Relaxed structures: AlSb

Films of AlSb with (10-10) faces were cut to different thicknesses. Each has the bulk's composition, and bare surfaces. The in-plane lattice was held at the bulk's, and all atoms relaxed.

The (10-10) surface of AlSb (P63mc), 15.0 Å film, relaxed in PBEsol (VASP):
16
Lattice="4.349 0 0 0 7.1594 0 0 0 25.5235" pbc="T T F"
Sb 2.174 4.348 6.192
Al 2.174 6.75 7.147
Sb 0 1.002 7.734
Al 0 3.753 7.654
Sb 0 4.525 10.223
Al 0 0.049 10.268
Sb 2.174 0.96 11.521
Al 2.174 3.642 11.487
Al 2.174 0.062 14.036
Sb 2.174 4.54 14.003
Sb 0 0.946 15.301
Al 0 3.629 15.255
Sb 0 4.582 17.79
Al 0 0.174 17.869
Al 2.174 3.17 18.376
Sb 2.174 0.768 19.331
